Relaxed structures: HgO2

Hydrostatic pressure was applied to HgO2. The atoms and the lattice relaxed at each pressure.

HgO2 (Pa-3), relaxed in BEEF-vdW (VASP):
{"group": "Pa-3", "cell": {"a": 5.657}, "sites": [["Hg", "4a", 0, 0, 0], ["O", "8c", 0.0749, 0.5749, 0.9251]]}

HgO2 (Pa-3), relaxed in LDA (CP2K):
{"group": "Pa-3", "cell": {"a": 5.429}, "sites": [["Hg", "4a", 0, 0, 0], ["O", "8c", 0.0769, 0.5769, 0.9231]]}

HgO2 (Pa-3), at 5 GPa, relaxed in r2SCAN (our DFT code):
{"group": "Pa-3", "cell": {"a": 5.408}, "sites": [["Hg", "4a", 0, 0, 0], ["O", "8c", 0.0779, 0.5779, 0.9221]]}

HgO2 (Pa-3), at 5 GPa, relaxed in PBEsol (our DFT code):
{"group": "Pa-3", "cell": {"a": 5.399}, "sites": [["Hg", "4a", 0, 0, 0], ["O", "8c", 0.0773, 0.5773, 0.9227]]}

HgO2 (Pa-3), at 5 GPa, relaxed in BEEF-vdW (VASP):
{"group": "Pa-3", "cell": {"a": 5.535}, "sites": [["Hg", "4a", 0, 0, 0], ["O", "8c", 0.0769, 0.5769, 0.9231]]}

HgO2 (Pa-3), at 5 GPa, relaxed in HSE06 (our DFT code):
{"group": "Pa-3", "cell": {"a": 5.395}, "sites": [["Hg", "4a", 0, 0, 0], ["O", "8c", 0.0771, 0.5771, 0.9229]]}

HgO2 (Pa-3), at 10 GPa, relaxed in r2SCAN (our DFT code):
{"group": "Pa-3", "cell": {"a": 5.345}, "sites": [["Hg", "4a", 0, 0, 0], ["O", "8c", 0.0787, 0.5787, 0.9213]]}

HgO2 (Pa-3), at 10 GPa, relaxed in PBEsol (our DFT code):
{"group": "Pa-3", "cell": {"a": 5.333}, "sites": [["Hg", "4a", 0, 0, 0], ["O", "8c", 0.0783, 0.5783, 0.9217]]}

HgO2 (Pa-3), at 10 GPa, relaxed in BEEF-vdW (VASP):
{"group": "Pa-3", "cell": {"a": 5.452}, "sites": [["Hg", "4a", 0, 0, 0], ["O", "8c", 0.0781, 0.5781, 0.9219]]}

HgO2 (Pa-3), at 10 GPa, relaxed in HSE06 (our DFT code):
{"group": "Pa-3", "cell": {"a": 5.334}, "sites": [["Hg", "4a", 0, 0, 0], ["O", "8c", 0.0777, 0.5777, 0.9223]]}

HgO2 (Pa-3), at 15 GPa, relaxed in r2SCAN (our DFT code) (doubtful):
{"group": "Pa-3", "cell": {"a": 5.292}, "sites": [["Hg", "4a", 0, 0, 0], ["O", "8c", 0.0793, 0.5793, 0.9207]]}

HgO2 (Pa-3), at 15 GPa, relaxed in PBEsol (our DFT code):
{"group": "Pa-3", "cell": {"a": 5.277}, "sites": [["Hg", "4a", 0, 0, 0], ["O", "8c", 0.079, 0.579, 0.921]]}

HgO2 (Pa-3), at 15 GPa, relaxed in BEEF-vdW (VASP):
{"group": "Pa-3", "cell": {"a": 5.386}, "sites": [["Hg", "4a", 0, 0, 0], ["O", "8c", 0.0789, 0.5789, 0.9211]]}

HgO2 (Pa-3), at 15 GPa, relaxed in HSE06 (our DFT code):
{"group": "Pa-3", "cell": {"a": 5.282}, "sites": [["Hg", "4a", 0, 0, 0], ["O", "8c", 0.0782, 0.5782, 0.9218]]}

HgO2 (Pa-3), at 15 GPa, relaxed in LDA (CP2K):
{"group": "Pa-3", "cell": {"a": 5.243}, "sites": [["Hg", "4a", 0, 0, 0], ["O", "8c", 0.0795, 0.5795, 0.9205]]}
